Relaxed structures: NbVRu3Si2

Biaxial strain was applied to NbVRu3Si2 in the (0001) plane. Positive strain is tensile. Indices refer to the conventional cell of the ordered crystal (R3m). The atoms and the rest of the lattice relaxed, so that the only stress is the imposed one.

NbVRu3Si2 (R3m), +1% biaxial strain in the (0001) plane, relaxed in r2SCAN (VASP):
{"group": "R3m", "cell": {"a": 4.2, "c": 20.264}, "sites": [["Nb", "3a", 0, 0, 0.9999], ["Ru", "3a", 0, 0, 0.1316], ["Ru", "3a", 0, 0, 0.3836], ["Ru", "3a", 0, 0, 0.8765], ["Si", "3a", 0, 0, 0.2572], ["Si", "3a", 0, 0, 0.7507], ["V", "3a", 0, 0, 0.5115]]}

NbVRu3Si2 (R3m), +1% biaxial strain in the (0001) plane, relaxed in PBEsol (Quantum ESPRESSO):
{"group": "R3m", "cell": {"a": 4.179, "c": 20.108}, "sites": [["Nb", "3a", 0, 0, 0.0003], ["Ru", "3a", 0, 0, 0.124], ["Ru", "3a", 0, 0, 0.6163], ["Ru", "3a", 0, 0, 0.8685], ["Si", "3a", 0, 0, 0.25], ["Si", "3a", 0, 0, 0.7426], ["V", "3a", 0, 0, 0.4875]]}

NbVRu3Si2 (R3m), +2% biaxial strain in the (0001) plane, relaxed in r2SCAN (VASP):
{"group": "R3m", "cell": {"a": 4.242, "c": 20.109}, "sites": [["Nb", "3a", 0, 0, 0.9999], ["Ru", "3a", 0, 0, 0.1239], ["Ru", "3a", 0, 0, 0.6163], ["Ru", "3a", 0, 0, 0.8682], ["Si", "3a", 0, 0, 0.2497], ["Si", "3a", 0, 0, 0.7428], ["V", "3a", 0, 0, 0.4882]]}

NbVRu3Si2 (R3m), +2% biaxial strain in the (0001) plane, relaxed in PBEsol (Quantum ESPRESSO):
{"group": "R3m", "cell": {"a": 4.221, "c": 19.944}, "sites": [["Nb", "3a", 0, 0, 0], ["Ru", "3a", 0, 0, 0.1317], ["Ru", "3a", 0, 0, 0.3838], ["Ru", "3a", 0, 0, 0.8755], ["Si", "3a", 0, 0, 0.2574], ["Si", "3a", 0, 0, 0.7496], ["V", "3a", 0, 0, 0.5129]]}

NbVRu3Si2 (R3m), +3% biaxial strain in the (0001) plane, relaxed in r2SCAN (VASP):
{"group": "R3m", "cell": {"a": 4.283, "c": 19.965}, "sites": [["Nb", "3a", 0, 0, 0.0002], ["Ru", "3a", 0, 0, 0.1319], ["Ru", "3a", 0, 0, 0.3838], ["Ru", "3a", 0, 0, 0.8757], ["Si", "3a", 0, 0, 0.2572], ["Si", "3a", 0, 0, 0.75], ["V", "3a", 0, 0, 0.5121]]}

NbVRu3Si2 (R3m), +3% biaxial strain in the (0001) plane, relaxed in PBEsol (Quantum ESPRESSO):
{"group": "R3m", "cell": {"a": 4.262, "c": 19.794}, "sites": [["Nb", "3a", 0, 0, 0.0002], ["Ru", "3a", 0, 0, 0.1318], ["Ru", "3a", 0, 0, 0.3839], ["Ru", "3a", 0, 0, 0.8751], ["Si", "3a", 0, 0, 0.2573], ["Si", "3a", 0, 0, 0.7492], ["V", "3a", 0, 0, 0.5133]]}

NbVRu3Si2 (R3m), +3% biaxial strain in the (0001) plane, other dimensions held, relaxed in r2SCAN (VASP):
{"group": "R3m", "cell": {"a": 4.283, "c": 20.432}, "sites": [["Nb", "3a", 0, 0, 0.0003], ["Ru", "3a", 0, 0, 0.1317], ["Ru", "3a", 0, 0, 0.3838], ["Ru", "3a", 0, 0, 0.8764], ["Si", "3a", 0, 0, 0.2569], ["Si", "3a", 0, 0, 0.7511], ["V", "3a", 0, 0, 0.5107]]}

NbVRu3Si2 (R3m), +3% biaxial strain in the (0001) plane, other dimensions held, relaxed in PBEsol (Quantum ESPRESSO):
{"group": "R3m", "cell": {"a": 4.262, "c": 20.284}, "sites": [["Nb", "3a", 0, 0, 0.0003], ["Ru", "3a", 0, 0, 0.1316], ["Ru", "3a", 0, 0, 0.3839], ["Ru", "3a", 0, 0, 0.8759], ["Si", "3a", 0, 0, 0.2571], ["Si", "3a", 0, 0, 0.7505], ["V", "3a", 0, 0, 0.5117]]}
